Relaxed structures: NiSe2

In NiSe2, one Ni atom in 8 was replaced by Co, Cu or Pt. All runs used one cell of 24 atoms, in which the atoms and the lattice relaxed.

Co substituting for Ni in NiSe2 (Pnnm), 1 in 8, relaxed in r2SCAN:
{"group": "C2/m", "cell": {"a": 9.803, "b": 14.61, "c": 7.694, "beta": 129.39}, "sites": [["Co", "2a", 0, 0, 0], ["Ni", "2b", 0, 0.5, 0], ["Ni", "4g", 0, 0.2499, 0], ["Ni", "4h", 0, 0.1251, 0.5], ["Ni", "4h", 0, 0.3768, 0.5], ["Se", "4i", 0.0843, 0, 0.3705], ["Se", "4i", 0.0844, 0.5, 0.3761], ["Se", "8j", 0.0856, 0.2501, 0.3768], ["Se", "8j", 0.2054, 0.1235, 0.121], ["Se", "8j", 0.2101, 0.3755, 0.1254]]}

Co substituting for Ni in NiSe2 (Pnnm), 1 in 8, relaxed in PBEsol:
{"group": "C2/m", "cell": {"a": 9.704, "b": 14.512, "c": 7.59, "beta": 129.67}, "sites": [["Co", "2a", 0, 0, 0], ["Ni", "2b", 0, 0.5, 0], ["Ni", "4g", 0, 0.2498, 0], ["Ni", "4h", 0, 0.1247, 0.5], ["Ni", "4h", 0, 0.3763, 0.5], ["Se", "4i", 0.0793, 0.5, 0.3715], ["Se", "4i", 0.0795, 0, 0.3672], ["Se", "8j", 0.0803, 0.2499, 0.3725], ["Se", "8j", 0.2047, 0.123, 0.1253], ["Se", "8j", 0.2087, 0.3753, 0.1291]]}

Cu substituting for Ni in NiSe2 (Pnnm), 1 in 8, relaxed in r2SCAN:
{"group": "C2/m", "cell": {"a": 9.798, "b": 14.661, "c": 7.773, "beta": 128.98}, "sites": [["Cu", "2a", 0, 0, 0], ["Ni", "2b", 0, 0.5, 0], ["Ni", "4g", 0, 0.2507, 0], ["Ni", "4h", 0, 0.1265, 0.5], ["Ni", "4h", 0, 0.3742, 0.5], ["Se", "4i", 0.2016, 0.5, 0.611], ["Se", "4i", 0.2079, 0, 0.6199], ["Se", "8j", 0.0882, 0.375, 0.8816], ["Se", "8j", 0.0893, 0.1296, 0.8739], ["Se", "8j", 0.209, 0.2507, 0.6218]]}

Cu substituting for Ni in NiSe2 (Pnnm), 1 in 8, relaxed in PBEsol:
{"group": "C2/m", "cell": {"a": 9.708, "b": 14.556, "c": 7.651, "beta": 129.26}, "sites": [["Cu", "2a", 0, 0, 0], ["Ni", "2b", 0, 0.5, 0], ["Ni", "4g", 0, 0.2508, 0], ["Ni", "4h", 0, 0.1262, 0.5], ["Ni", "4h", 0, 0.3742, 0.5], ["Se", "4i", 0.2014, 0.5, 0.6165], ["Se", "4i", 0.2072, 0, 0.6244], ["Se", "8j", 0.0828, 0.3752, 0.8762], ["Se", "8j", 0.0837, 0.1295, 0.87], ["Se", "8j", 0.2083, 0.2505, 0.6262]]}

Pt substituting for Ni in NiSe2 (Pnnm), 1 in 8, relaxed in r2SCAN:
{"group": "C2/m", "cell": {"a": 9.855, "b": 14.721, "c": 7.776, "beta": 129.19}, "sites": [["Ni", "2b", 0, 0.5, 0], ["Ni", "4g", 0, 0.2527, 0], ["Ni", "4h", 0, 0.1262, 0.5], ["Ni", "4h", 0, 0.375, 0.5], ["Pt", "2a", 0, 0, 0], ["Se", "4i", 0.0817, 0.5, 0.3759], ["Se", "4i", 0.0894, 0, 0.3879], ["Se", "8j", 0.0864, 0.2499, 0.378], ["Se", "8j", 0.2085, 0.376, 0.125], ["Se", "8j", 0.2121, 0.1308, 0.124]]}

Pt substituting for Ni in NiSe2 (Pnnm), 1 in 8, relaxed in PBEsol:
{"group": "C2/m", "cell": {"a": 9.766, "b": 14.646, "c": 7.665, "beta": 129.54}, "sites": [["Ni", "2b", 0, 0.5, 0], ["Ni", "4g", 0, 0.2529, 0], ["Ni", "4h", 0, 0.1251, 0.5], ["Ni", "4h", 0, 0.3738, 0.5], ["Pt", "2a", 0, 0, 0], ["Se", "4i", 0.1995, 0.5, 0.6137], ["Se", "4i", 0.2047, 0, 0.6292], ["Se", "8j", 0.0777, 0.376, 0.8702], ["Se", "8j", 0.0833, 0.1318, 0.8713], ["Se", "8j", 0.2074, 0.2502, 0.6268]]}
